Crystal record: Au2Ag4Cl5Br (P3m1)

Au2Ag4Cl5Br was modelled from Au2Cu4Cl5Br (P3m1; itself made from CuCl by substitution) by replacing Cu by Ag.

PBE: plane-wave DFT (VASP), gave the structure
PET-MAD-S 1.6: machine-learned potential, relaxed for itself

Computing times, on virtual CPUs of a shared server
Method | k-points | One run
PBE (VASP) | 7×7×1 | 4.1 min on 1 CPU
PET-MAD-S 1.6 | n/a | under 1 s on 1 CPU
One run is the wall time to compute the 12-atom cell from scratch, at fixed geometry with those k-points, plus any analysis of its bands, orbitals and charges, which differs between methods.

An atom moved by 0.8 Å as the cell relaxed, so its bonds may not be those that it was built with. A machine-learned potential finds that this structure, once disturbed, distorts and gains at least 83 meV per atom. The formation energy's elemental references include the Br2 molecule.

The crystal is trigonal (P3m1). Its primitive cell in extended XYZ format, in Å:
12
Lattice="4.385 0 0 -2.1925 3.7975 0 0 0 20.2077" pbc="T T T"
Cl 0 0 3.281
Cl 2.192 1.266 20.108
Cl 0 0 9.903
Cl 2.192 1.266 6.595
Cl 2.192 1.266 13.229
Ag 0 0 6.025
Ag 2.192 1.266 2.708
Ag 0 0 12.641
Ag 2.192 1.266 9.34
Br 0 0 16.713
Au 0 0 19.759
Au 2.192 1.266 16.1

Ag has 4 Cl at 2.59 to 2.81 Å.

At 0 K, PET-MAD-S 1.6 finds it unstable, with imaginary vibration at the zone centre (down to 71i cm⁻¹).

Formation energy (eV/atom): PBE gives −0.281, PET-MAD-S 1.6 gives −0.383
Volume per atom (Å³): PBE gives 28.04, PET-MAD-S 1.6 gives 26.38

It has no band gap in PBE.